Relaxed structures: LiZr2NiIn

In LiZr2NiIn, every Li atom was replaced by Zn or Cd. Each began in the structure of LiZr2NiIn, and the atoms and the lattice relaxed within its symmetry.

ZnZr2NiIn (Cmmm), held on the lattice of LiZr2NiIn, relaxed in PBE (GPAW):
{"group": "Cmmm", "cell": {"a": 10.129, "b": 10.426, "c": 3.505}, "sites": [["In", "4e", 0.25, 0.25, 0], ["Ni", "4g", 0.1213, 0.5, 0], ["Zn", "4i", 0, 0.1208, 0], ["Zr", "4h", 0.1902, 0, 0.5], ["Zr", "4j", 0, 0.3385, 0.5]]}
